Relaxed structures: Ag4Cu3

Films of Ag4Cu3 with (001) faces were cut to different thicknesses. Each has the bulk's composition, and bare surfaces. The in-plane lattice was held at the bulk's, and all atoms relaxed.

Ag4Cu3 (C2/m), relaxed in r2SCAN:
{"group": "C2/m", "cell": {"a": 9.528, "b": 2.871, "c": 7.591, "beta": 91.01}, "sites": [["Ag", "4i", 0.0954, 0.5, 0.7396], ["Ag", "4i", 0.1357, 0, 0.4102], ["Cu", "2a", 0, 0, 0], ["Cu", "4i", 0.1938, 0.5, 0.1124]]}

Ag4Cu3 (C2/m), relaxed in PBEsol:
{"group": "C2/m", "cell": {"a": 9.44, "b": 2.841, "c": 7.532, "beta": 90.85}, "sites": [["Ag", "4i", 0.0943, 0.5, 0.7384], ["Ag", "4i", 0.1361, 0, 0.4115], ["Cu", "2a", 0, 0, 0], ["Cu", "4i", 0.1946, 0.5, 0.1147]]}

Ag4Cu3 (C2/m), relaxed in r2SCAN+D4:
{"group": "C2/m", "cell": {"a": 9.481, "b": 2.856, "c": 7.556, "beta": 90.98}, "sites": [["Ag", "4i", 0.0952, 0.5, 0.7392], ["Ag", "4i", 0.1358, 0, 0.4104], ["Cu", "2a", 0, 0, 0], ["Cu", "4i", 0.194, 0.5, 0.1128]]}

The (001) surface of Ag4Cu3 (C2/m), 7.5 Å film, relaxed in r2SCAN:
7
Lattice="4.9753 -0.0014 0 -0.8274 2.7488 0 0 0 19.198" pbc="T T F"
Ag 1.27 0.382 6.614
Ag 3.744 1.127 7.611
Cu 1.463 1.939 8.755
Cu 0.108 0.032 9.599
Cu 2.9 0.873 10.443
Ag 0.619 1.685 11.587
Ag 3.093 2.43 12.584

The (001) surface of Ag4Cu3 (C2/m), 7.5 Å film, relaxed in PBEsol:
7
Lattice="4.9293 0 0 -0.819 2.7209 0 0 0 19.198" pbc="T T F"
Ag 1.274 0.384 6.62
Ag 3.727 1.122 7.613
Cu 1.461 1.923 8.744
Cu 0.107 0.032 9.599
Cu 2.863 0.862 10.454
Ag 0.597 1.663 11.585
Ag 3.049 2.402 12.578

The (001) surface of Ag4Cu3 (C2/m), 7.5 Å film, relaxed in r2SCAN+D4:
7
Lattice="4.9512 -0.0011 0 -0.8232 2.735 0 0 0 19.198" pbc="T T F"
Ag 1.28 0.385 6.603
Ag 3.74 1.126 7.608
Cu 1.461 1.931 8.751
Cu 0.107 0.032 9.599
Cu 2.881 0.867 10.447
Ag 0.603 1.673 11.59
Ag 3.062 2.413 12.595

The (001) surface of Ag4Cu3 (C2/m), 15.1 Å film, relaxed in r2SCAN:
14
Lattice="4.9753 -0.0014 0 -0.8274 2.7488 0 0 0 26.7288" pbc="T T F"
Ag 1.253 0.377 6.637
Ag 3.716 1.118 7.53
Cu 1.507 1.953 8.79
Cu 0.087 0.026 9.506
Cu 2.961 0.891 10.492
Ag 0.584 1.675 11.493
Ag 3.068 2.422 12.732
Ag 1.403 0.422 13.997
Ag 3.887 1.17 15.235
Cu 1.511 1.954 16.237
Cu 0.236 0.071 17.223
Cu 2.964 0.892 17.939
Ag 0.755 1.726 19.199
Ag 3.218 2.468 20.092

The (001) surface of Ag4Cu3 (C2/m), 15.1 Å film, relaxed in PBEsol:
14
Lattice="4.9293 0 0 -0.819 2.7209 0 0 0 26.7288" pbc="T T F"
Ag 1.257 0.378 6.682
Ag 3.697 1.113 7.553
Cu 1.516 1.94 8.819
Cu 0.09 0.027 9.523
Cu 2.939 0.885 10.539
Ag 0.573 1.656 11.509
Ag 3.041 2.399 12.751
Ag 1.39 0.418 13.977
Ag 3.858 1.161 15.22
Cu 1.492 1.933 16.19
Cu 0.23 0.069 17.206
Cu 2.914 0.877 17.909
Ag 0.733 1.704 19.176
Ag 3.174 2.439 20.047

The (001) surface of Ag4Cu3 (C2/m), 15.1 Å film, relaxed in r2SCAN+D4:
14
Lattice="4.9512 -0.0011 0 -0.8232 2.735 0 0 0 26.7288" pbc="T T F"
Ag 1.263 0.38 6.638
Ag 3.713 1.118 7.551
Cu 1.499 1.943 8.8
Cu 0.088 0.026 9.531
Cu 2.94 0.885 10.504
Ag 0.579 1.666 11.51
Ag 3.052 2.41 12.734
Ag 1.397 0.421 13.995
Ag 3.87 1.165 15.219
Cu 1.51 1.946 16.225
Cu 0.234 0.07 17.198
Cu 2.951 0.888 17.929
Ag 0.737 1.713 19.178
Ag 3.186 2.45 20.09

The (001) surface of Ag4Cu3 (C2/m), 22.6 Å film, relaxed in r2SCAN:
21
Lattice="4.9753 -0.0014 0 -0.8274 2.7488 0 0 0 34.2597" pbc="T T F"
Ag 1.257 0.378 6.578
Ag 3.722 1.12 7.498
Cu 1.495 1.949 8.736
Cu 0.085 0.026 9.481
Cu 2.943 0.886 10.438
Ag 0.579 1.673 11.471
Ag 3.058 2.419 12.673
Ag 1.404 0.423 13.994
Ag 3.878 1.167 15.161
Cu 1.554 1.967 16.268
Cu 0.215 0.065 17.13
Cu 3.025 0.91 17.992
Ag 0.701 1.71 19.099
Ag 3.175 2.455 20.266
Ag 1.521 0.458 21.586
Ag 4 1.204 22.789
Cu 1.636 1.991 23.822
Cu 0.346 0.104 24.778
Cu 3.084 0.928 25.524
Ag 0.857 1.757 26.762
Ag 3.322 2.499 27.682

The (001) surface of Ag4Cu3 (C2/m), 22.6 Å film, relaxed in PBEsol:
21
Lattice="4.9293 0 0 -0.819 2.7209 0 0 0 34.2597" pbc="T T F"
Ag 1.269 0.382 6.654
Ag 3.711 1.117 7.555
Cu 1.511 1.938 8.792
Cu 0.099 0.03 9.531
Cu 2.93 0.882 10.51
Ag 0.579 1.658 11.518
Ag 3.041 2.399 12.72
Ag 1.403 0.422 14.007
Ag 3.859 1.161 15.167
Cu 1.551 1.95 16.256
Cu 0.213 0.064 17.13
Cu 2.987 0.899 18.003
Ag 0.679 1.688 19.092
Ag 3.134 2.427 20.253
Ag 1.497 0.451 21.54
Ag 3.958 1.191 22.741
Cu 1.607 1.967 23.75
Cu 0.328 0.099 24.729
Cu 3.026 0.911 25.467
Ag 0.826 1.732 26.705
Ag 3.268 2.467 27.605

The (001) surface of Ag4Cu3 (C2/m), 22.6 Å film, relaxed in r2SCAN+D4:
21
Lattice="4.9512 -0.0011 0 -0.8232 2.735 0 0 0 34.2597" pbc="T T F"
Ag 1.267 0.381 6.599
Ag 3.718 1.119 7.536
Cu 1.489 1.94 8.764
Cu 0.088 0.026 9.522
Cu 2.926 0.881 10.468
Ag 0.577 1.665 11.504
Ag 3.044 2.408 12.694
Ag 1.399 0.421 14.008
Ag 3.862 1.162 15.167
Cu 1.549 1.958 16.269
Cu 0.214 0.065 17.13
Cu 3.008 0.905 17.991
Ag 0.695 1.7 19.093
Ag 3.157 2.442 20.252
Ag 1.513 0.455 21.565
Ag 3.98 1.198 22.756
Cu 1.631 1.982 23.792
Cu 0.341 0.103 24.738
Cu 3.068 0.923 25.495
Ag 0.839 1.744 26.724
Ag 3.289 2.482 27.661
